Relaxed structures: SrRuFeO6

In SrRuFeO6, one Fe atom in 6 was replaced by Mn or Os. All runs used one cell of 54 atoms, in which the atoms and the lattice relaxed.

SrRuFeO6 (P312), spin-polarized, relaxed in r2SCAN+rVV10:
{"group": "P312", "cell": {"a": 4.998, "c": 5.387}, "sites": [["Fe", "1f", "2/3", "1/3", 0.5], ["O", "6l", 0.3801, 0.0139, 0.3051], ["Ru", "1d", "1/3", "2/3", 0.5], ["Sr", "1a", 0, 0, 0]]}

Mn substituting for Fe in SrRuFeO6 (P312), 1 in 6, spin-polarized, relaxed in r2SCAN:
{"group": "R32", "cell": {"a": 8.684, "c": 32.527}, "sites": [["Fe", "3a", 0, 0, 0], ["Fe", "6c", 0, 0, 0.1666], ["Fe", "6c", 0, 0, 0.3332], ["Mn", "3b", 0, 0, 0.5], ["O", "18f", 0.0797, 0.2002, 0.1339], ["O", "18f", 0.0838, 0.2067, 0.4673], ["O", "18f", 0.0839, 0.2018, 0.9677], ["O", "18f", 0.0845, 0.2021, 0.301], ["O", "18f", 0.0846, 0.2019, 0.6346], ["O", "18f", 0.0856, 0.2015, 0.8015], ["Ru", "9d", 0, 0.3334, 0], ["Ru", "9e", 0, 0.3326, 0.5], ["Sr", "18f", 0.0003, 0.666, 0.7502]]}

Mn substituting for Fe in SrRuFeO6 (P312), 1 in 6, spin-polarized, relaxed in PBEsol (doubtful):
{"group": "R32", "cell": {"a": 8.741, "c": 31.299}, "sites": [["Fe", "3a", 0, 0, 0], ["Fe", "6c", 0, 0, 0.1662], ["Fe", "6c", 0, 0, 0.3333], ["Mn", "3b", 0, 0, 0.5], ["O", "18f", 0.0698, 0.1981, 0.4658], ["O", "18f", 0.0732, 0.2, 0.8], ["O", "18f", 0.0768, 0.1999, 0.3006], ["O", "18f", 0.0774, 0.2001, 0.6339], ["O", "18f", 0.0777, 0.2, 0.9672], ["O", "18f", 0.0804, 0.2005, 0.1347], ["Ru", "9d", 0, 0.3329, 0], ["Ru", "9e", 0, 0.3343, 0.5], ["Sr", "18f", 0.0014, 0.6641, 0.0836]]}

Mn substituting for Fe in SrRuFeO6 (P312), 1 in 6, spin-polarized, relaxed in r2SCAN+rVV10:
{"group": "R32", "cell": {"a": 8.663, "c": 32.323}, "sites": [["Fe", "3b", 0, 0, 0.5], ["Fe", "6c", 0, 0, 0.1669], ["Fe", "6c", 0, 0, 0.3332], ["Mn", "3a", 0, 0, 0], ["O", "18f", 0.0775, 0.1998, 0.6335], ["O", "18f", 0.0837, 0.2017, 0.4675], ["O", "18f", 0.0846, 0.2071, 0.9671], ["O", "18f", 0.0847, 0.2023, 0.8007], ["O", "18f", 0.0847, 0.2018, 0.1344], ["O", "18f", 0.0871, 0.2015, 0.3015], ["Ru", "9d", 0, 0.3318, 0], ["Ru", "9e", 0, 0.3337, 0.5], ["Sr", "18f", 0.0005, 0.6686, 0.5836]]}

Os substituting for Fe in SrRuFeO6 (P312), 1 in 6, spin-polarized, relaxed in r2SCAN:
{"group": "R32", "cell": {"a": 8.752, "c": 32.311}, "sites": [["Fe", "3b", 0, 0, 0.5], ["Fe", "6c", 0, 0, 0.1671], ["Fe", "6c", 0, 0, 0.334], ["O", "18f", 0.0764, 0.2056, 0.967], ["O", "18f", 0.0773, 0.1988, 0.6336], ["O", "18f", 0.0817, 0.201, 0.4676], ["O", "18f", 0.0825, 0.2006, 0.1345], ["O", "18f", 0.0838, 0.2018, 0.8008], ["O", "18f", 0.0921, 0.2017, 0.3014], ["Os", "3a", 0, 0, 0], ["Ru", "9d", 0, 0.3479, 0], ["Ru", "9e", 0, 0.3342, 0.5], ["Sr", "18f", 0.0018, 0.6712, 0.5821]]}

Os substituting for Fe in SrRuFeO6 (P312), 1 in 6, spin-polarized, relaxed in PBEsol (doubtful):
{"group": "R32", "cell": {"a": 8.792, "c": 31.29}, "sites": [["Fe", "3b", 0, 0, 0.5], ["Fe", "6c", 0, 0, 0.1666], ["Fe", "6c", 0, 0, 0.3343], ["O", "18f", 0.0757, 0.1994, 0.4672], ["O", "18f", 0.0759, 0.1977, 0.6334], ["O", "18f", 0.077, 0.1998, 0.1339], ["O", "18f", 0.0773, 0.1997, 0.8007], ["O", "18f", 0.0804, 0.2091, 0.9672], ["O", "18f", 0.083, 0.1997, 0.3003], ["Os", "3a", 0, 0, 0], ["Ru", "9d", 0, 0.3463, 0], ["Ru", "9e", 0, 0.3339, 0.5], ["Sr", "18f", 0.0015, 0.6712, 0.4176]]}

Os substituting for Fe in SrRuFeO6 (P312), 1 in 6, spin-polarized, relaxed in r2SCAN+rVV10:
{"group": "R32", "cell": {"a": 8.733, "c": 32.055}, "sites": [["Fe", "3a", 0, 0, 0], ["Fe", "6c", 0, 0, 0.166], ["Fe", "6c", 0, 0, 0.3329], ["O", "18f", 0.0763, 0.2056, 0.4667], ["O", "18f", 0.0775, 0.1989, 0.1334], ["O", "18f", 0.0818, 0.201, 0.9673], ["O", "18f", 0.0822, 0.2005, 0.6342], ["O", "18f", 0.0836, 0.2016, 0.3005], ["O", "18f", 0.0926, 0.2017, 0.8011], ["Os", "3b", 0, 0, 0.5], ["Ru", "9d", 0, 0.3342, 0], ["Ru", "9e", 0, 0.348, 0.5], ["Sr", "18f", 0.0022, 0.6712, 0.0822]]}
